Relaxed structures from a DFT study of H on Te's site in As2Te3 (C2/m)

They can include metastable forms and reference structures, such as a clean host or a free molecule. Learned potentials proposed many of the starting structures, and made any amorphous part.

A periodic cell (As20HTe29, charge +1), relaxed in r2SCAN+rVV10:
50
Lattice="-0.8559 0 9.9521 7.3066 -10.0542 0.0239 7.3066 10.0542 0.0239" pbc="T T T"
Te 5.415 -6.04 0.333
Te 5.411 6.035 0.333
Te 5.432 -2.051 0.401
Te 5.431 2.048 0.399
Te 12.694 -0.005 0.46
As 10.175 -3.942 1.291
As 2.819 -1.899 1.269
As 2.817 1.888 1.267
As 10.177 3.938 1.287
As 10.165 -0.001 1.461
Te 7.447 -0.001 2.722
Te 7.513 -7.975 2.908
Te 7.565 -4.14 2.88
Te 7.565 4.135 2.88
Te 7.515 7.963 2.907
Te 3.653 -0.003 3.333
Te 3.887 -4.104 3.439
Te 10.952 -1.983 3.401
Te 10.953 1.98 3.4
Te 3.88 4.096 3.44
As 8.482 -2 4.239
As 8.483 1.996 4.239
As 1.209 -0.005 4.266
As 8.652 -6.082 4.427
As 8.659 6.073 4.426
As 4.937 -2.421 5.267
As 4.927 2.41 5.265
As 5.178 -6.178 5.715
As 5.169 6.169 5.709
As 12.61 -0.003 5.832
Te 2.782 -1.977 6.608
Te 2.769 1.975 6.607
Te 10.021 -3.972 6.659
Te 10.135 -0.003 6.66
Te 10.027 3.969 6.659
Te 6.163 -4.087 7.001
Te 6.157 4.077 6.996
Te 6.254 -8.065 7.324
Te 6.252 8.054 7.318
H 5.614 -0.006 8.144
As 3.551 -4.043 8.447
As 3.546 4.038 8.448
As 10.946 -1.961 8.626
As 10.948 1.953 8.628
As 4.151 -0.005 8.667
Te 8.349 -6.033 9.589
Te 8.338 -1.998 9.617
Te 0.97 -0.007 9.629
Te 8.34 1.991 9.615
Te 8.353 6.025 9.585

A periodic cell (As20HTe29, charge -1), relaxed in r2SCAN+rVV10:
50
Lattice="-0.8559 0 9.9521 7.3066 -10.0542 0.0239 7.3066 10.0542 0.0239" pbc="T T T"
Te 5.347 -6.087 0.326
Te 5.379 -2.083 0.308
Te 5.38 1.981 0.328
Te 12.636 -0.023 0.39
Te 5.382 6.004 0.387
As 10.153 -4.026 1.391
As 2.926 -2.062 1.417
As 10.086 -0.028 1.419
As 2.917 2.016 1.429
As 10.135 4.031 1.427
Te 7.416 -4.127 2.638
Te 7.413 -0.059 2.682
Te 7.52 -8.109 2.755
Te 7.53 8.031 2.82
Te 7.494 4.027 2.887
Te 3.711 -4.09 3.326
Te 3.731 -0.04 3.342
Te 10.826 -2.068 3.408
Te 10.936 1.937 3.373
Te 3.631 4.018 3.376
As 8.423 -6.05 4.2
As 8.313 -2.084 4.16
As 1.284 -0.051 4.242
As 8.476 1.985 4.237
As 8.593 6.086 4.333
As 5.29 -6.135 5.744
As 5.367 -2.018 5.844
As 12.633 -0.036 5.781
As 5.329 6.018 5.791
As 5.509 2.005 5.907
Te 2.841 -2.063 6.504
Te 2.96 1.993 6.508
Te 10.138 -4.059 6.592
Te 10.18 -0.076 6.599
Te 10.097 3.944 6.551
H 5.947 1.158 7.124
Te 6.298 -8.081 7.248
Te 6.206 -4.035 7.207
Te 6.364 4.098 7.338
Te 6.308 8.025 7.271
As 3.572 -4.048 8.537
As 3.5 -0.013 8.485
As 10.871 -2.019 8.602
As 10.827 1.971 8.593
As 3.593 4.003 8.576
Te 8.378 -6.089 9.599
Te 8.325 -2.032 9.553
Te 1.11 -0.024 9.572
Te 8.304 1.944 9.57
Te 8.336 6.013 9.645

A periodic cell (As40HTe59, charge -1), relaxed in r2SCAN+rVV10:
100
Lattice="-14.6132 0 -0.0479 -6.4507 10.0542 -9.9761 -6.4507 -10.0542 -9.9761" pbc="T T T"
Te -14.818 -0.001 -19.625
As -17.358 0.007 -18.536
Te -12.633 -1.965 -17.051
Te -19.968 0.012 -17.107
Te -12.628 2.003 -17.046
Te -16.467 -2.006 -16.607
Te -23.696 -0.002 -16.648
Te -16.443 2.018 -16.611
As -11.544 -3.986 -15.571
As -18.92 -2.014 -15.596
As -11.506 0.01 -15.551
As -18.889 2.028 -15.597
As -11.542 4.02 -15.553
As -15.115 -4.003 -14.361
As -15.15 0.006 -14.379
As -15.086 4.015 -14.355
As -22.111 2.081 -14.153
As -22.119 -1.942 -14.062
Te -17.566 -4.012 -13.362
Te -10.046 -2.03 -13.355
Te -10.041 2.014 -13.362
Te -17.544 4.035 -13.374
Te -10.191 -6.025 -13.341
Te -17.582 0.009 -13.334
Te -10.232 6.031 -13.328
H -21.657 1.198 -12.97
Te -14.022 -6.013 -12.871
Te -14.033 -1.988 -12.874
Te -14.013 1.996 -12.878
Te -14.014 6.031 -12.851
Te -21.295 -4.042 -12.791
Te -21.245 4.197 -12.78
As -9.338 -0.108 -11.463
As -9.328 -8.052 -11.393
As -16.651 -6.024 -11.4
As -9.269 -4.059 -11.371
As -16.676 -1.994 -11.399
As -16.677 2.022 -11.39
As -16.655 6.054 -11.398
As -9.341 8.054 -11.39
As -9.272 4.027 -11.325
Te -11.867 -8.037 -10.326
Te -19.171 -6.039 -10.316
Te -11.846 -4.016 -10.323
Te -19.198 -1.978 -10.334
Te -11.756 0.009 -10.347
Te -19.194 2.008 -10.333
Te -11.824 4.003 -10.318
Te -19.174 6.069 -10.32
Te -11.873 8.053 -10.316
Te -15.66 -8.032 -9.683
Te -15.681 -4.011 -9.675
Te -15.68 0.016 -9.684
Te -15.676 4.042 -9.673
Te -15.661 8.062 -9.681
Te -8.356 -6.066 -9.633
Te -8.33 -2.06 -9.628
Te -8.305 2.046 -9.602
Te -8.363 6.073 -9.629
As -18.175 -8.062 -8.556
As -10.911 -6.032 -8.599
As -18.219 -4.037 -8.597
As -10.841 -2.058 -8.565
As -18.233 0.04 -8.6
As -10.807 2.032 -8.555
As -18.192 4.128 -8.557
As -10.917 6.04 -8.582
As -18.172 8.098 -8.551
Te -13.521 -6.017 -7.13
Te -6.204 -4.035 -7.07
Te -13.496 -1.993 -7.137
Te -6.202 -0.01 -7.089
Te -13.491 2.002 -7.147
Te -6.207 4.048 -7.096
Te -13.527 6.03 -7.14
Te -17.288 -6.016 -6.683
Te -17.284 -2.006 -6.652
Te -17.296 2.032 -6.663
Te -17.275 6.06 -6.669
Te -9.987 -4.025 -6.641
Te -9.949 -0.001 -6.625
Te -9.994 4.042 -6.625
As -12.431 -4.011 -5.621
As -5.109 -2.016 -5.579
As -12.407 0.01 -5.628
As -5.12 2.042 -5.602
As -12.443 4.027 -5.624
As -15.988 0.003 -4.456
As -15.95 -3.977 -4.418
As -8.649 -2.011 -4.391
As -8.66 2.023 -4.404
As -15.883 3.987 -4.384
Te -11.097 -2.002 -3.384
Te -3.807 0.009 -3.361
Te -11.103 2.022 -3.385
Te -14.879 -1.97 -2.93
Te -7.573 0.011 -2.898
Te -14.868 1.983 -2.91
As -10.2 0.017 -1.437
Te -12.719 0.014 -0.346

A periodic cell (As20HTe29, charge -1), relaxed in r2SCAN+rVV10:
50
Lattice="-0.8559 0 9.9521 7.3066 -10.0542 0.0239 7.3066 10.0542 0.0239" pbc="T T T"
Te 5.385 2.067 0.328
Te 5.352 -6.035 0.401
Te 5.421 -2.025 0.388
Te 12.622 0.015 0.399
Te 5.378 6.097 0.361
As 10.156 -4.014 1.399
As 10.085 0.023 1.432
As 2.921 2.071 1.427
As 10.117 4.017 1.407
As 2.97 -2.006 1.455
Te 7.382 0.023 2.694
Te 7.387 4.098 2.663
Te 7.497 -8.044 2.777
Te 7.435 -4.02 2.778
Te 7.498 8.094 2.774
Te 3.607 -4.057 3.396
Te 10.908 -1.97 3.382
Te 3.716 0.032 3.378
Te 10.812 2.026 3.408
Te 3.651 4.079 3.351
As 8.481 -6.008 4.239
As 8.444 -2.005 4.22
As 1.257 0.034 4.237
As 8.298 2.068 4.181
As 8.412 6.034 4.221
As 5.312 -6.042 5.82
As 12.649 0.039 5.813
As 5.347 6.107 5.788
As 5.461 -2.065 5.888
As 5.559 1.978 5.973
Te 2.92 -2.013 6.528
Te 3.005 2.051 6.518
Te 10.144 -3.985 6.556
Te 10.188 0.043 6.596
Te 10.125 4.032 6.609
H 5.902 -1.155 7.044
Te 6.31 -8.029 7.315
Te 6.299 4.053 7.298
Te 6.315 8.077 7.285
Te 6.348 -4.111 7.354
As 3.482 0.116 8.418
As 3.604 -3.982 8.632
As 10.836 -1.969 8.576
As 10.853 2.028 8.611
As 3.629 4.05 8.563
Te 8.37 -6.036 9.625
Te 8.311 -1.971 9.551
Te 1.124 0.018 9.572
Te 8.308 1.995 9.562
Te 8.383 6.103 9.643

A periodic cell (As40HTe59, charge -1), relaxed in r2SCAN+rVV10:
100
Lattice="-14.6132 0 -0.0479 -6.4507 10.0542 -9.9761 -6.4507 -10.0542 -9.9761" pbc="T T T"
Te -14.838 0.007 -19.652
As -17.379 0.001 -18.565
Te -12.638 -1.984 -17.064
Te -19.988 -0.001 -17.149
Te -12.653 1.976 -17.087
Te -23.711 0.02 -16.671
Te -16.46 -2.009 -16.642
Te -16.493 2.012 -16.636
As -11.544 -4.004 -15.567
As -18.908 -2.015 -15.627
As -11.523 0.011 -15.573
As -18.956 2.029 -15.632
As -11.574 4.003 -15.607
As -15.108 -4.012 -14.38
As -15.175 -0.001 -14.403
As -15.135 4.004 -14.388
As -22.123 -2.071 -14.163
As -22.085 1.94 -14.055
Te -10.254 -6.022 -13.354
Te -17.569 -4.026 -13.403
Te -10.054 -1.999 -13.381
Te -17.606 0.001 -13.354
Te -10.018 2.036 -13.376
Te -17.586 4.019 -13.384
Te -10.199 6.019 -13.359
H -21.675 -1.202 -12.971
Te -14.037 -6.027 -12.873
Te -14.036 -1.992 -12.899
Te -14.048 1.989 -12.898
Te -14.04 6.012 -12.896
Te -21.261 -4.196 -12.801
Te -21.294 4.055 -12.794
As -9.341 0.119 -11.485
As -9.359 -8.056 -11.414
As -16.672 -6.05 -11.427
As -16.693 -2.013 -11.424
As -16.687 2.002 -11.42
As -9.27 4.06 -11.39
As -16.668 6.026 -11.423
As -9.347 8.046 -11.417
As -9.284 -4.021 -11.347
Te -19.193 -6.065 -10.351
Te -19.208 -1.999 -10.363
Te -11.76 0.001 -10.378
Te -19.208 1.99 -10.353
Te -11.852 4.016 -10.351
Te -11.886 8.035 -10.355
Te -11.894 -8.047 -10.345
Te -11.841 -3.994 -10.346
Te -19.183 6.05 -10.328
Te -15.681 -8.05 -9.707
Te -8.385 -6.071 -9.655
Te -15.697 -4.033 -9.701
Te -15.694 -0.01 -9.71
Te -15.692 4.021 -9.695
Te -8.367 6.079 -9.651
Te -15.676 8.045 -9.705
Te -8.315 -2.047 -9.618
Te -8.335 2.067 -9.639
As -18.192 -8.079 -8.581
As -10.94 -6.03 -8.612
As -18.215 -4.111 -8.595
As -10.821 -2.023 -8.584
As -18.247 -0.027 -8.623
As -10.851 2.07 -8.591
As -18.23 4.054 -8.614
As -10.924 6.042 -8.624
As -18.187 8.082 -8.574
Te -13.548 -6.016 -7.181
Te -13.509 -1.989 -7.182
Te -13.509 2.002 -7.176
Te -13.535 6.027 -7.164
Te -6.23 -4.04 -7.135
Te -6.211 0.016 -7.114
Te -6.208 4.054 -7.092
Te -17.303 -6.053 -6.7
Te -17.308 -2.034 -6.693
Te -17.292 2.013 -6.675
Te -10.001 4.032 -6.667
Te -17.291 6.033 -6.704
Te -10.015 -4.036 -6.649
Te -9.96 0.005 -6.647
As -12.467 -4.011 -5.652
As -12.423 0.002 -5.657
As -5.135 -2.033 -5.631
As -5.116 2.029 -5.597
As -12.448 4.02 -5.649
As -16.012 -0.003 -4.486
As -15.889 -3.993 -4.401
As -8.683 -2.025 -4.431
As -8.67 2.007 -4.417
As -15.97 3.981 -4.445
Te -11.127 -2.018 -3.408
Te -3.831 -0.011 -3.389
Te -11.121 2.006 -3.411
Te -14.902 1.971 -2.953
Te -14.889 -1.978 -2.934
Te -7.595 -0.013 -2.919
As -10.221 -0.014 -1.46
Te -12.737 -0.011 -0.369

A periodic cell (As20HTe29, charge -1), relaxed in r2SCAN+rVV10:
50
Lattice="-0.8559 0 9.9521 7.3066 -10.0542 0.0239 7.3066 10.0542 0.0239" pbc="T T T"
Te 5.37 -6.069 0.342
Te 5.481 -1.959 0.297
Te 12.653 -0.029 0.407
Te 5.385 2.162 0.358
Te 5.333 6.1 0.424
As 10.102 0.036 1.347
As 2.796 1.967 1.299
As 10.082 -3.97 1.411
As 2.979 -1.88 1.372
As 10.171 4.083 1.405
Te 7.306 -4.053 2.518
Te 7.337 0.053 2.573
Te 7.44 -8.112 2.696
Te 7.449 4.101 2.804
Te 7.574 8.005 2.837
Te 3.745 -4.143 3.334
Te 3.735 0.042 3.334
Te 10.851 1.935 3.336
Te 3.553 4.077 3.348
Te 10.74 -2.036 3.371
As 8.224 -2.006 4.046
As 8.351 -6.005 4.077
As 1.285 0.005 4.215
As 8.38 2.009 4.171
As 8.623 6.04 4.333
As 5.439 -2.228 5.687
As 5.328 -6.097 5.776
As 12.712 -0.008 5.814
As 5.372 5.987 5.82
Te 3.003 2.162 6.424
Te 2.938 -2.019 6.485
Te 10.229 -0.047 6.505
As 5.545 1.762 6.47
Te 10.166 -4.002 6.563
Te 10.137 3.941 6.578
H 5.987 -1.19 6.684
Te 6.347 -8.066 7.327
Te 6.348 -4.145 7.274
Te 6.342 8.013 7.293
Te 6.36 4.116 7.491
As 3.967 0.507 8.266
As 10.838 -1.956 8.537
As 3.61 -3.872 8.56
As 10.865 2.035 8.555
As 3.566 4.217 8.608
Te 8.293 -2.003 9.485
Te 8.324 1.988 9.51
Te 8.31 -6.061 9.558
Te 1.173 -0.04 9.558
Te 8.397 6.129 9.61

A periodic cell (As40HTe59, charge -1), relaxed in r2SCAN+rVV10:
100
Lattice="-14.6132 0 -0.0479 -6.4507 10.0542 -9.9761 -6.4507 -10.0542 -9.9761" pbc="T T T"
Te -14.825 0.023 -19.642
As -17.378 0.04 -18.559
Te -19.961 0.025 -17.105
Te -12.653 1.996 -17.102
Te -12.605 -1.983 -17.03
Te -23.702 0.032 -16.67
Te -16.426 -1.972 -16.631
Te -16.459 2.039 -16.625
As -11.611 4.057 -15.657
As -18.864 -1.984 -15.592
As -11.511 0.035 -15.572
As -18.899 2.056 -15.594
As -11.448 -3.96 -15.483
As -15.088 -4.003 -14.413
As -15.104 0.031 -14.373
As -15.156 4.051 -14.41
As -22.063 -2.125 -14.233
As -22.246 1.761 -13.707
Te -10.226 -6.011 -13.363
Te -17.523 -3.993 -13.382
Te -9.984 -1.96 -13.417
Te -10.192 2.142 -13.354
Te -17.545 0.012 -13.341
Te -17.582 4.027 -13.35
Te -10.252 6.046 -13.321
H -21.569 -1.245 -13.067
Te -14.001 -6.005 -12.888
Te -13.985 -1.977 -12.898
Te -14.031 2.033 -12.877
Te -14.046 6.041 -12.897
Te -21.224 -4.208 -12.813
Te -21.322 4.054 -12.742
As -9.059 0.407 -11.638
As -9.338 -8.036 -11.397
As -16.627 -6.033 -11.431
As -9.244 -3.933 -11.352
As -16.617 -1.993 -11.417
As -16.656 2.032 -11.405
As -16.655 6.046 -11.404
As -9.345 8.075 -11.4
As -9.329 4.176 -11.328
Te -19.152 -6.041 -10.353
Te -11.8 -3.94 -10.358
Te -19.151 -1.998 -10.366
Te -11.874 -8.005 -10.327
Te -11.774 0.014 -10.331
Te -19.189 1.974 -10.345
Te -11.886 4.059 -10.295
Te -19.18 6.054 -10.314
Te -11.88 8.061 -10.311
Te -15.659 -8.042 -9.699
Te -8.366 -6.037 -9.655
Te -15.647 -4.027 -9.69
Te -8.268 -1.969 -9.668
Te -15.656 0.018 -9.677
Te -15.678 4.046 -9.679
Te -15.657 8.063 -9.7
Te -8.329 2.131 -9.647
Te -8.353 6.103 -9.626
As -10.794 -1.913 -8.656
As -18.177 -8.076 -8.592
As -10.894 -5.978 -8.591
As -18.172 -4.075 -8.616
As -18.204 0.006 -8.637
As -10.899 2.004 -8.638
As -18.223 4.087 -8.581
As -18.179 8.101 -8.568
As -10.908 6.071 -8.539
Te -6.23 -4.007 -7.183
Te -13.48 -1.987 -7.163
Te -13.53 -5.996 -7.122
Te -6.196 0.029 -7.09
Te -13.485 2.027 -7.135
Te -13.48 6.044 -7.119
Te -6.165 4.069 -7.021
Te -17.308 -6.057 -6.676
Te -9.943 0.032 -6.65
Te -17.259 2.015 -6.662
Te -17.25 6.033 -6.724
Te -9.972 -4.019 -6.604
Te -17.283 -2.035 -6.649
Te -9.945 4.057 -6.624
As -12.401 0.003 -5.65
As -12.427 -3.986 -5.625
As -5.139 -2.003 -5.638
As -5.071 2.046 -5.554
As -12.383 4.025 -5.605
As -16.017 -0.03 -4.49
As -15.974 -4.048 -4.424
As -8.682 -2.003 -4.429
As -8.643 2.034 -4.417
As -15.938 3.957 -4.441
Te -11.119 -1.994 -3.392
Te -3.825 -0.006 -3.371
Te -11.089 2.031 -3.401
Te -14.898 -2.024 -2.957
Te -14.887 1.954 -2.95
Te -7.58 0.009 -2.905
As -10.19 -0.001 -1.457
Te -12.726 0.002 -0.371

A periodic cell (As40HTe59, atomic moments summing to 0.5 μB), relaxed in r2SCAN+rVV10:
100
Lattice="-14.6132 0 -0.0479 -6.4507 10.0542 -9.9761 -6.4507 -10.0542 -9.9761" pbc="T T T"
Te -14.81 -0.001 -19.629
As -17.347 0.003 -18.54
Te -12.642 -2.006 -17.086
Te -19.947 0.001 -17.12
Te -12.617 2.001 -17.049
Te -23.722 -0.041 -16.667
Te -16.438 -2.017 -16.618
Te -16.446 2.012 -16.619
As -11.568 -4.022 -15.602
As -18.882 -2.018 -15.619
As -11.533 -0.009 -15.581
As -18.888 2.021 -15.608
As -11.502 3.992 -15.537
As -15.068 -4.032 -14.353
As -15.129 -0.02 -14.386
As -22.386 2.168 -14.418
As -15.09 3.992 -14.362
As -22.132 -2.079 -14.167
Te -17.514 -4.035 -13.372
Te -10.047 -2.029 -13.351
Te -10.176 2.027 -13.359
Te -17.539 4.021 -13.372
Te -10.204 -6.026 -13.325
Te -17.558 -0.011 -13.34
Te -10.244 6.057 -13.336
H -21.682 -1.166 -13.004
Te -13.997 -6.046 -12.861
Te -14.008 -2.003 -12.876
Te -14.032 1.979 -12.877
Te -21.335 4.07 -12.946
Te -14.022 6.008 -12.863
Te -21.243 -4.175 -12.776
As -9.324 -8.066 -11.395
As -16.627 -6.062 -11.405
As -9.289 -4.075 -11.356
As -16.637 -2.025 -11.419
As -9.302 -0.028 -11.379
As -16.659 1.99 -11.422
As -9.298 4.038 -11.401
As -16.64 6.014 -11.421
As -9.321 8.055 -11.391
Te -19.168 -2 -10.355
Te -11.734 -0.007 -10.367
Te -19.191 1.974 -10.367
Te -19.176 6.027 -10.358
Te -11.851 -8.053 -10.318
Te -19.149 -6.052 -10.315
Te -11.826 -4.019 -10.327
Te -11.837 4.02 -10.32
Te -11.859 8.05 -10.32
Te -15.646 -8.069 -9.694
Te -15.658 -4.032 -9.697
Te -15.667 0 -9.714
Te -15.677 4.015 -9.7
Te -8.354 6.055 -9.671
Te -15.664 8.025 -9.699
Te -8.346 -6.067 -9.631
Te -8.315 -2.044 -9.623
Te -8.321 2.067 -9.637
As -18.163 -8.106 -8.565
As -10.893 -6.041 -8.596
As -18.197 -4.05 -8.608
As -10.83 -2.046 -8.554
As -18.22 0.017 -8.628
As -10.821 2.077 -8.562
As -18.209 4.057 -8.61
As -10.898 6.052 -8.603
As -18.199 8.048 -8.606
Te -13.505 -6.03 -7.152
Te -13.47 -1.991 -7.169
Te -13.475 2.008 -7.155
Te -13.506 6.032 -7.154
Te -6.178 -4.041 -7.086
Te -6.189 0.008 -7.124
Te -6.215 4.034 -7.126
Te -17.232 -6.025 -6.659
Te -17.275 -2 -6.673
Te -17.295 2.019 -6.683
Te -9.982 4.03 -6.652
Te -17.31 6.012 -6.718
Te -9.995 -4.033 -6.645
Te -9.957 0 -6.638
As -12.441 -4.015 -5.643
As -5.103 -2.018 -5.622
As -12.402 0.012 -5.636
As -5.122 2.027 -5.631
As -12.426 4.028 -5.642
As -15.973 -3.929 -4.433
As -8.646 -2.032 -4.401
As -15.969 0.012 -4.438
As -8.638 1.999 -4.395
As -15.916 3.98 -4.401
Te -11.085 -2.017 -3.385
Te -3.79 0.019 -3.359
Te -11.078 2.005 -3.386
Te -14.873 -1.972 -2.927
Te -7.57 -0.02 -2.899
Te -14.862 1.982 -2.912
As -10.178 -0.029 -1.448
Te -12.71 0.012 -0.36

A periodic cell (As40HTe59, atomic moments summing to 0.5 μB), relaxed in r2SCAN+rVV10:
100
Lattice="-14.6132 0 -0.0479 -6.4507 10.0542 -9.9761 -6.4507 -10.0542 -9.9761" pbc="T T T"
Te -14.794 -0.004 -19.623
As -17.341 0.001 -18.546
Te -12.625 -2.011 -17.09
Te -19.941 -0.002 -17.135
Te -12.589 1.99 -17.021
Te -23.703 -0.047 -16.675
Te -16.427 -2.019 -16.633
Te -16.436 2.008 -16.627
As -11.556 -4.028 -15.606
As -18.873 -2.02 -15.631
As -11.508 -0.025 -15.568
As -18.881 2.02 -15.621
As -11.457 3.968 -15.488
As -15.118 -0.026 -14.379
As -22.375 2.159 -14.424
As -15.078 3.995 -14.363
As -15.055 -4.03 -14.346
As -22.091 -2.096 -14.155
Te -17.504 -4.031 -13.368
Te -10.173 2.027 -13.382
Te -17.53 4.018 -13.382
Te -10.186 -6.026 -13.318
Te -10.006 -2.037 -13.347
Te -17.551 -0.013 -13.344
Te -10.233 6.066 -13.341
H -21.624 -1.177 -12.999
Te -21.334 4.071 -12.952
Te -13.989 -6.044 -12.853
Te -13.988 -2.002 -12.868
Te -14.017 1.98 -12.873
Te -14.01 6.013 -12.864
Te -21.213 -4.193 -12.767
As -9.308 -8.069 -11.391
As -16.617 -6.056 -11.39
As -9.268 -4.09 -11.362
As -16.625 -2.027 -11.412
As -9.27 -0.064 -11.356
As -16.65 1.988 -11.429
As -9.29 4.038 -11.407
As -16.63 6.018 -11.43
As -9.306 8.066 -11.391
Te -19.158 -2.004 -10.35
Te -11.713 -0.012 -10.377
Te -19.183 1.972 -10.376
Te -19.168 6.032 -10.364
Te -11.843 -8.05 -10.327
Te -19.142 -6.054 -10.3
Te -11.806 -4.021 -10.338
Te -11.832 4.019 -10.327
Te -11.851 8.053 -10.33
Te -15.635 -8.071 -9.694
Te -15.646 -4.032 -9.69
Te -15.649 0.004 -9.71
Te -15.665 4.017 -9.704
Te -8.344 6.051 -9.685
Te -15.65 8.029 -9.709
Te -8.328 -6.07 -9.624
Te -8.293 -2.039 -9.618
Te -8.306 2.075 -9.633
As -18.153 -8.116 -8.562
As -10.878 -6.05 -8.598
As -18.201 -4.056 -8.592
As -10.827 -2.049 -8.556
As -18.209 0.022 -8.634
As -10.81 2.078 -8.567
As -18.196 4.058 -8.622
As -10.893 6.051 -8.617
As -18.185 8.043 -8.607
Te -13.495 -6.026 -7.169
Te -13.459 -1.985 -7.186
Te -13.475 2.011 -7.156
Te -13.499 6.034 -7.171
Te -6.158 -4.042 -7.078
Te -6.184 0.015 -7.131
Te -6.202 4.038 -7.138
Te -17.211 -6.036 -6.654
Te -9.978 -4.028 -6.655
Te -17.27 -1.993 -6.673
Te -17.288 2.025 -6.686
Te -9.973 4.034 -6.661
Te -17.295 6.011 -6.723
Te -9.942 0.005 -6.643
As -12.429 -4.011 -5.658
As -12.42 4.029 -5.65
As -5.1 -2.02 -5.619
As -12.387 0.021 -5.642
As -5.12 2.026 -5.639
As -15.966 -3.927 -4.451
As -8.64 -2.026 -4.404
As -15.962 0.016 -4.445
As -8.638 2.005 -4.393
As -15.896 3.976 -4.397
Te -11.079 -2.014 -3.391
Te -3.777 0.031 -3.354
Te -11.08 2.012 -3.39
Te -14.867 -1.971 -2.935
Te -7.564 -0.015 -2.897
Te -14.847 1.978 -2.909
As -10.174 -0.024 -1.453
Te -12.703 0.01 -0.351

A periodic cell (As20HTe29, atomic moments summing to 0.6 μB), relaxed in r2SCAN+rVV10:
50
Lattice="-0.8559 0 9.9521 7.3066 -10.0542 0.0239 7.3066 10.0542 0.0239" pbc="T T T"
Te 5.494 -2.055 0.186
Te 5.343 -6.018 0.42
Te 5.517 2.078 0.368
Te 5.405 6.076 0.399
Te 12.726 0.044 0.517
As 2.803 -1.865 1.125
As 2.966 1.899 1.342
As 9.981 -3.903 1.371
As 10.172 0.064 1.463
As 10.129 4.057 1.579
Te 7.396 -0.094 2.582
Te 7.265 3.886 2.617
Te 7.539 -4.092 2.779
Te 7.637 8.034 2.836
Te 7.578 -8.003 2.943
Te 3.825 -0.023 3.239
Te 3.915 -4.009 3.369
Te 10.871 -1.983 3.447
Te 10.742 2.006 3.508
Te 3.82 4.051 3.579
As 8.169 1.937 4.131
As 8.357 -2.024 4.192
As 1.386 0.015 4.248
As 8.846 6.279 4.438
As 8.657 -6.308 4.676
As 4.873 2.383 5.302
As 5.176 -6.03 5.643
As 12.739 0.02 5.845
As 5.181 6.178 5.753
As 5.039 -1.969 6.001
Te 2.448 -2.171 6.435
Te 2.5 2.018 6.468
Te 10.251 0.011 6.628
Te 10.039 3.916 6.648
Te 10.049 -3.914 6.733
Te 6.161 4.044 6.996
Te 6.154 -4.079 7.165
Te 6.316 -7.966 7.252
Te 6.32 8.056 7.359
As 4.848 -0.423 8.062
H 6.369 -0.317 8.29
As 3.51 -4.216 8.571
As 10.943 -1.917 8.636
As 10.905 1.984 8.629
As 3.625 4.199 8.671
Te 1.206 0.1 9.499
Te 8.365 -5.997 9.648
Te 8.366 -1.943 9.609
Te 8.374 2.01 9.612
Te 8.302 5.989 9.625

A periodic cell (As20HTe29, net moment 1 μB), relaxed in HSE06:
50
Lattice="-0.8559 0 9.9521 7.3066 -10.0542 0.0239 7.3066 10.0542 0.0239" pbc="T T T"
Te 5.329 -2.03 0.344
Te 5.377 2.056 0.321
Te 5.37 6.076 0.333
Te 5.355 -6.029 0.38
Te 12.646 0.044 0.385
As 10.189 -3.989 1.418
As 2.868 -2.073 1.44
As 10.135 0.025 1.408
As 10.16 3.999 1.411
As 2.96 2.043 1.46
Te 7.461 0.01 2.688
Te 7.441 4.053 2.707
Te 7.542 -4.033 2.813
Te 7.526 8.081 2.795
Te 7.584 -8.02 2.854
Te 3.619 -4.05 3.338
Te 3.725 0.004 3.349
Te 3.767 4.092 3.35
Te 10.941 -1.941 3.379
Te 10.872 2.041 3.376
As 8.489 -1.984 4.205
As 8.409 2.027 4.17
As 8.458 6.015 4.213
As 8.627 -6.029 4.314
As 1.305 0.018 4.261
As 5.104 2.274 5.608
As 5.333 -6.045 5.836
As 5.265 6.167 5.798
As 5.407 -2.107 5.887
As 12.712 0.042 5.853
Te 10.102 -3.949 6.598
Te 2.895 -2.03 6.556
Te 10.245 0.045 6.577
Te 2.723 2.094 6.565
Te 10.146 4.027 6.577
H 5.837 -1.135 7.011
Te 6.194 4.075 7.144
Te 6.313 8.083 7.335
Te 6.314 -8.007 7.352
Te 6.301 -4.11 7.363
As 3.548 -4.051 8.594
As 10.88 -1.962 8.606
As 3.499 -0.06 8.564
As 10.858 2.01 8.586
As 3.551 4.053 8.574
Te 8.374 -1.975 9.61
Te 1.122 0.03 9.631
Te 8.351 2.018 9.579
Te 8.358 6.045 9.63
Te 8.383 -6.01 9.685

A periodic cell (As20HTe29, charge -1), relaxed in HSE06:
50
Lattice="-0.8559 0 9.9521 7.3066 -10.0542 0.0239 7.3066 10.0542 0.0239" pbc="T T T"
Te 5.373 2.086 0.324
Te 5.329 -6.055 0.39
Te 5.422 -2.042 0.404
Te 12.598 0.018 0.392
Te 5.342 6.103 0.369
As 10.147 -4.02 1.402
As 10.1 0.025 1.425
As 2.937 2.073 1.418
As 10.12 4.022 1.405
As 2.994 -1.998 1.458
Te 7.419 -4.03 2.732
Te 7.381 0.02 2.673
Te 7.398 4.093 2.652
Te 7.508 -8.06 2.764
Te 7.5 8.097 2.763
Te 3.632 4.081 3.342
Te 3.594 -4.064 3.39
Te 10.865 -1.974 3.371
Te 3.718 0.032 3.37
Te 10.797 2.011 3.397
As 8.469 -6.004 4.194
As 8.408 -2 4.17
As 1.27 0.02 4.212
As 8.304 2.064 4.152
As 8.416 6.034 4.188
As 12.643 0.036 5.848
As 5.362 6.112 5.834
As 5.31 -6.062 5.86
As 5.446 -2.132 5.901
As 5.574 2.034 6.003
Te 3.033 2.077 6.515
Te 10.168 -3.985 6.559
Te 2.93 -2.009 6.552
Te 10.182 0.028 6.592
Te 10.132 4.026 6.61
H 5.912 -1.191 7.018
Te 6.293 -8.044 7.343
Te 6.294 4.099 7.349
Te 6.306 8.095 7.315
Te 6.337 -4.142 7.375
As 3.505 0.168 8.365
As 10.819 -1.955 8.574
As 10.824 2.028 8.591
As 3.625 4.082 8.589
As 3.612 -3.983 8.671
Te 8.385 -6.037 9.634
Te 8.328 -1.981 9.566
Te 1.188 0.017 9.564
Te 8.321 2.009 9.581
Te 8.406 6.102 9.665
